Crystal record: La2RuAgC (P4/mmm)

The starting structure is a calculated one from the Alexandria database (agm001610581).

How was it computed?
We optimised the atoms and lattice with plane-wave r2SCAN in our DFT code, keeping the symmetry. For comparison we relaxed it with PBEsol (our DFT code).

Computing times, on virtual CPUs of a shared AMD EPYC server
Method | k-points | One run
r2SCAN (our DFT code) | 7×7×10 | 33 s on 1 CPU
r2SCAN (VASP) | 7×7×10 | not given
PBEsol (our DFT code) | 7×7×10 | 27 s on 1 CPU
LAK (VASP) | 7×7×10 | not given
HSE06 (our DFT code) | 6×6×8 | 46 s on 4 CPUs
HISS (our DFT code) | 6×6×8 | 46 s on 4 CPUs
RPA@r2SCAN (VASP) | n/a | not given
PBEsol+DMFT (w2dynamics) | 10×8×8 | not given
One run is the wall time to compute the 5-atom cell from scratch, at fixed geometry with those k-points, plus any analysis of its bands, orbitals and charges, which differs between methods. The RPA's time for a cell covers about twenty starts of its program, on the primitive cell and several k-meshes, which count as one run. DMFT's k-points and times are for primitive cells, which can have fewer atoms, and one run covers its bands and all the iterations of its loop.

The formation energy's elemental references include diamond-cubic C. The plasma energy is the unscreened one, from the bands' slopes on the Fermi surface, which was sampled on a fine grid of its own, and not on the k-mesh. It is not the plasmon's energy, which is shifted by transitions between bands. Among metals that have been measured, Drude fits to optical data mostly come within 10% of such values for simple and noble metals. They are up to about 40% lower for transition metals and their compounds, and lower still for strongly correlated ones. The mean over directions is a root mean square. The product ρλ of resistivity and mean free path follows from the Fermi surface alone, which was sampled on a fine grid of its own, and not on the k-mesh. It assumes one mean free path λ for all electrons, and gives neither ρ nor λ by itself. The smaller it is, the less resistivity a thin film's or wire's surfaces add. As a guide to real films it is rough: among metals that have been measured, fits to resistivity against thickness match it for some, and are larger for most, at times tenfold. The mean over directions is a harmonic one, and can be far from the value in any one direction: here the values in the basal plane and along c differ by a factor of up to 1.8.

Where are the atoms?
The crystal is tetragonal (P4/mmm). Its primitive cell in JSON:
{"lattice_angstrom": [[5.3552, 0.0, 0.0], [0.0, 5.3552, 0.0], [0.0, 0.0, 3.9023]], "species": ["C", "Ru", "Ag", "La", "La"], "fractional": [[0.0, 0.0, 0.5], [0.0, 0.0, 0.0], [0.5, 0.5, 0.0], [0.0, 0.5, 0.5], [0.5, 0.0, 0.5]]}

What does the calculation predict?
Formation energy (eV/atom): r2SCAN gives −0.339, PBEsol gives −0.228
Volume per atom (Å³): r2SCAN gives 22.38, PBEsol gives 21.56
Drude plasma energy (mean over directions), in eV: r2SCAN gives 4.26, PBEsol gives 4.33
Resistivity times mean free path, ρλ (mean over directions), in 10⁻¹⁶ Ω m²: r2SCAN gives 16.0, PBEsol gives 15.0

It has no band gap in r2SCAN, and the states at the Fermi level are mainly La d and Ru d. It has none in HSE06 or HISS either. VdW-DF2 in the program VASP disagrees on the volume per atom, giving 24.18 Å³. Dynamical mean-field theory (PBEsol+DMFT in w2dynamics; U = 4.7 eV and J = 0.62 eV on Ru d; no 4f states) describes the paramagnet at 600 K. Such results depend on U and J. The paramagnet is a Fermi liquid. It has a mass enhancement of 1.1 and no large unscreened d moment.

What is known of its stability?
At 0 K, vdW-DF2 in the program VASP finds no imaginary vibration at the zone centre, though the machine-learned potential SevenNet-0 finds it unstable, with imaginary vibration at the zone centre (down to 48i cm⁻¹). The RPA's numerical error is about 5 meV per atom in a crystal with a clear gap and 15 in one without, or at times three times that, so it doesn't resolve smaller differences. In RPA@r2SCAN (VASP), at the r2SCAN geometry, this crystal's formation energy from the elements is −0.230 eV/atom.